Computed properties of P2OSe2 (P4/nmm)

P2OSe2 was built from As2OSe2 (P4/nmm; itself made from Bi2OS2 by substitution) by replacing As by P.

GPAW relaxed the cell in PBE+D3(BJ), with GPAW's PBE PAW data sets, plane waves to 800 eV, Gaussian smearing of 0.1 eV, D3(BJ) dispersion. A copy was also relaxed with LDA (VASP).

Computing times, on virtual CPUs of a shared server
Method | k-points | One run
PBE+D3(BJ) (GPAW) | 9×9×2 | 2.3 min on 2 CPUs
LDA (VASP) | 9×9×2 | not given
r2SCAN+rVV10 (VASP) | 9×9×2 | not given
One run is the wall time to compute the 10-atom cell from scratch, at fixed geometry with those k-points, plus any analysis of its bands, orbitals and charges, which differs between methods.

A machine-learned potential finds that this structure, once disturbed, distorts and gains at least 282 meV per atom. The density of states is a broadened average over interpolated bands, and can be 20% or more from the value at the Fermi level itself. The orbitals' densities at the program's own Fermi level add up to more than the PBE+D3(BJ) density of states. Two such values in three are over 10% too low, and some by half. The formation energy's elemental references include orthorhombic P.

The crystal is tetragonal (P4/nmm). Its primitive cell in fractional coordinates:
a, b, c = 3.533, 3.533, 13.162 Å; α, β, γ = 90°, 90°, 90°
O 0 0 0.5
O 0.5 0.5 0.5
P 0 0.5 0.8572
P 0.5 0 0.1428
P 0.5 0 0.5814
P 0 0.5 0.4186
Se 0.5 0 0.8898
Se 0 0.5 0.1102
Se 0 0.5 0.6851
Se 0.5 0 0.315

Property | Method and value
Formation energy (eV/atom) | PBE+D3(BJ) gives −0.108
Volume per atom (Å³) | PBE+D3(BJ) gives 16.43, LDA gives 16.10
Density of states at E_F (states/eV per atom) | PBE+D3(BJ) gives 0.07, LDA gives 0.07

It has no band gap in PBE+D3(BJ), and the states at the Fermi level are mainly Se p and P p.

At 0 K, local-orbital LDA in the program CP2K finds it unstable, with imaginary vibration at the zone centre (down to 368i cm⁻¹).